Relaxed structures: Rh4InAl3

Biaxial strain was applied to Rh4InAl3 in the (001) plane. Positive strain is tensile. The atoms and the rest of the lattice relaxed, so that the only stress is the imposed one.

Rh4InAl3 (P4/mmm), -1% biaxial strain in the (001) plane, relaxed in r2SCAN (VASP):
{"group": "P4/mmm", "cell": {"a": 4.225, "c": 6.301}, "sites": [["Al", "1b", 0, 0, 0.5], ["Al", "1c", 0.5, 0.5, 0], ["Al", "1d", 0.5, 0.5, 0.5], ["In", "1a", 0, 0, 0], ["Rh", "4i", 0, 0.5, 0.2638]]}

Rh4InAl3 (P4/mmm), -1% biaxial strain in the (001) plane, relaxed in PBEsol (VASP):
{"group": "P4/mmm", "cell": {"a": 4.192, "c": 6.331}, "sites": [["Al", "1b", 0, 0, 0.5], ["Al", "1c", 0.5, 0.5, 0], ["Al", "1d", 0.5, 0.5, 0.5], ["In", "1a", 0, 0, 0], ["Rh", "4i", 0, 0.5, 0.2639]]}

Rh4InAl3 (P4/mmm), -2% biaxial strain in the (001) plane, relaxed in r2SCAN (VASP):
{"group": "P4/mmm", "cell": {"a": 4.182, "c": 6.388}, "sites": [["Al", "1b", 0, 0, 0.5], ["Al", "1c", 0.5, 0.5, 0], ["Al", "1d", 0.5, 0.5, 0.5], ["In", "1a", 0, 0, 0], ["Rh", "4i", 0, 0.5, 0.2648]]}

Rh4InAl3 (P4/mmm), -2% biaxial strain in the (001) plane, relaxed in PBEsol (VASP):
{"group": "P4/mmm", "cell": {"a": 4.15, "c": 6.419}, "sites": [["Al", "1b", 0, 0, 0.5], ["Al", "1c", 0.5, 0.5, 0], ["Al", "1d", 0.5, 0.5, 0.5], ["In", "1a", 0, 0, 0], ["Rh", "4i", 0, 0.5, 0.265]]}

Rh4InAl3 (P4/mmm), -3% biaxial strain in the (001) plane, relaxed in r2SCAN (VASP):
{"group": "P4/mmm", "cell": {"a": 4.14, "c": 6.474}, "sites": [["Al", "1b", 0, 0, 0.5], ["Al", "1c", 0.5, 0.5, 0], ["Al", "1d", 0.5, 0.5, 0.5], ["In", "1a", 0, 0, 0], ["Rh", "4i", 0, 0.5, 0.2659]]}

Rh4InAl3 (P4/mmm), -3% biaxial strain in the (001) plane, relaxed in PBEsol (VASP):
{"group": "P4/mmm", "cell": {"a": 4.108, "c": 6.514}, "sites": [["Al", "1b", 0, 0, 0.5], ["Al", "1c", 0.5, 0.5, 0], ["Al", "1d", 0.5, 0.5, 0.5], ["In", "1a", 0, 0, 0], ["Rh", "4i", 0, 0.5, 0.266]]}

Rh4InAl3 (P4/mmm), -3% biaxial strain in the (001) plane, other dimensions held, relaxed in r2SCAN (VASP):
{"group": "P4/mmm", "cell": {"a": 4.14, "c": 6.194}, "sites": [["Al", "1b", 0, 0, 0.5], ["Al", "1c", 0.5, 0.5, 0], ["Al", "1d", 0.5, 0.5, 0.5], ["In", "1a", 0, 0, 0], ["Rh", "4i", 0, 0.5, 0.2636]]}

Rh4InAl3 (P4/mmm), -3% biaxial strain in the (001) plane, other dimensions held, relaxed in PBEsol (VASP):
{"group": "P4/mmm", "cell": {"a": 4.108, "c": 6.236}, "sites": [["Al", "1b", 0, 0, 0.5], ["Al", "1c", 0.5, 0.5, 0], ["Al", "1d", 0.5, 0.5, 0.5], ["In", "1a", 0, 0, 0], ["Rh", "4i", 0, 0.5, 0.2639]]}
